Relaxed structures: Mn2IrCo2NiGa2

In Mn2IrCo2NiGa2, one Co atom in 8 (site 1 of 2) was replaced by Fe or Cu. All runs used one cell of 32 atoms, in which the atoms and the lattice relaxed.

Mn2IrCo2NiGa2 (P-4m2), spin-polarized, relaxed in r2SCAN+rVV10:
{"group": "P-4m2", "cell": {"a": 4.108, "c": 5.795}, "sites": [["Co", "1a", 0, 0, 0], ["Co", "1c", 0.5, 0.5, 0.5], ["Ga", "2g", 0, 0.5, 0.7594], ["Ir", "1d", 0, 0, 0.5], ["Mn", "2g", 0, 0.5, 0.2427], ["Ni", "1b", 0.5, 0.5, 0]]}

Fe substituting for Co (site 1 of 2) in Mn2IrCo2NiGa2 (P-4m2), 1 in 8, spin-polarized, relaxed in r2SCAN:
{"group": "I-4m2", "cell": {"a": 8.26, "c": 11.579}, "sites": [["Co", "2b", 0, 0, 0.5], ["Co", "4f", 0, 0.5, 0.5003], ["Co", "8h", 0.2495, 0.2505, 0.75], ["Fe", "2a", 0, 0, 0], ["Ga", "8i", 0, 0.2491, 0.6205], ["Ga", "8i", 0, 0.2513, 0.1203], ["Ir", "2c", 0, 0.5, 0.25], ["Ir", "2d", 0, 0.5, 0.75], ["Ir", "4e", 0, 0, 0.2486], ["Mn", "8i", 0, 0.2493, 0.3783], ["Mn", "8i", 0, 0.2503, 0.8789], ["Ni", "8g", 0.25, 0.25, 0]]}

Fe substituting for Co (site 1 of 2) in Mn2IrCo2NiGa2 (P-4m2), 1 in 8, spin-polarized, relaxed in PBEsol:
{"group": "I-4m2", "cell": {"a": 8.19, "c": 11.46}, "sites": [["Co", "2b", 0, 0, 0.5], ["Co", "4f", 0, 0.5, 0.5004], ["Co", "8h", 0.2498, 0.2502, 0.75], ["Fe", "2a", 0, 0, 0], ["Ga", "8i", 0, 0.2494, 0.6194], ["Ga", "8i", 0, 0.2506, 0.119], ["Ir", "2c", 0, 0.5, 0.25], ["Ir", "2d", 0, 0.5, 0.75], ["Ir", "4e", 0, 0, 0.2491], ["Mn", "8i", 0, 0.2495, 0.3781], ["Mn", "8i", 0, 0.2499, 0.8787], ["Ni", "8g", 0.2497, 0.2497, 0.5]]}

Fe substituting for Co (site 1 of 2) in Mn2IrCo2NiGa2 (P-4m2), 1 in 8, spin-polarized, relaxed in r2SCAN+rVV10:
{"group": "I-4m2", "cell": {"a": 8.281, "c": 11.506}, "sites": [["Co", "2b", 0, 0, 0.5], ["Co", "4f", 0, 0.5, 0.0004], ["Co", "8h", 0.2496, 0.2504, 0.75], ["Fe", "2a", 0, 0, 0], ["Ga", "8i", 0, 0.248, 0.6212], ["Ga", "8i", 0, 0.2546, 0.121], ["Ir", "2c", 0, 0.5, 0.25], ["Ir", "2d", 0, 0.5, 0.75], ["Ir", "4e", 0, 0, 0.244], ["Mn", "8i", 0, 0.248, 0.3783], ["Mn", "8i", 0, 0.2558, 0.8788], ["Ni", "8g", 0.2499, 0.2499, 0.5]]}

Cu substituting for Co (site 1 of 2) in Mn2IrCo2NiGa2 (P-4m2), 1 in 8, spin-polarized, relaxed in r2SCAN:
{"group": "I-4m2", "cell": {"a": 8.276, "c": 11.657}, "sites": [["Co", "2b", 0, 0, 0.5], ["Co", "4f", 0, 0.5, 0.5001], ["Co", "8h", 0.2498, 0.2502, 0.75], ["Cu", "2a", 0, 0, 0], ["Ga", "8i", 0, 0.2502, 0.6212], ["Ga", "8i", 0, 0.253, 0.1221], ["Ir", "2c", 0, 0.5, 0.25], ["Ir", "2d", 0, 0.5, 0.75], ["Ir", "4e", 0, 0, 0.2491], ["Mn", "8i", 0, 0.2502, 0.3784], ["Mn", "8i", 0, 0.2528, 0.8779], ["Ni", "8g", 0.2494, 0.2494, 0.5]]}

Cu substituting for Co (site 1 of 2) in Mn2IrCo2NiGa2 (P-4m2), 1 in 8, spin-polarized, relaxed in PBEsol:
{"group": "I-4m2", "cell": {"a": 8.231, "c": 11.411}, "sites": [["Co", "2b", 0, 0, 0.5], ["Co", "4f", 0, 0.5, 0.0007], ["Co", "8h", 0.2497, 0.2503, 0.25], ["Cu", "2a", 0, 0, 0], ["Ga", "8i", 0, 0.2494, 0.6189], ["Ga", "8i", 0, 0.2514, 0.1197], ["Ir", "2c", 0, 0.5, 0.25], ["Ir", "2d", 0, 0.5, 0.75], ["Ir", "4e", 0, 0, 0.2497], ["Mn", "8i", 0, 0.2496, 0.3787], ["Mn", "8i", 0, 0.2518, 0.8778], ["Ni", "8g", 0.2481, 0.2481, 0.5]]}

Cu substituting for Co (site 1 of 2) in Mn2IrCo2NiGa2 (P-4m2), 1 in 8, spin-polarized, relaxed in r2SCAN+rVV10:
{"group": "I-4m2", "cell": {"a": 8.248, "c": 11.607}, "sites": [["Co", "2b", 0, 0, 0.5], ["Co", "4f", 0, 0.5, 0.5001], ["Co", "8h", 0.2498, 0.2502, 0.75], ["Cu", "2a", 0, 0, 0], ["Ga", "8i", 0, 0.2501, 0.6209], ["Ga", "8i", 0, 0.2528, 0.1218], ["Ir", "2c", 0, 0.5, 0.25], ["Ir", "2d", 0, 0.5, 0.75], ["Ir", "4e", 0, 0, 0.2491], ["Mn", "8i", 0, 0.2501, 0.3785], ["Mn", "8i", 0, 0.2527, 0.8781], ["Ni", "8g", 0.2493, 0.2493, 0.5]]}
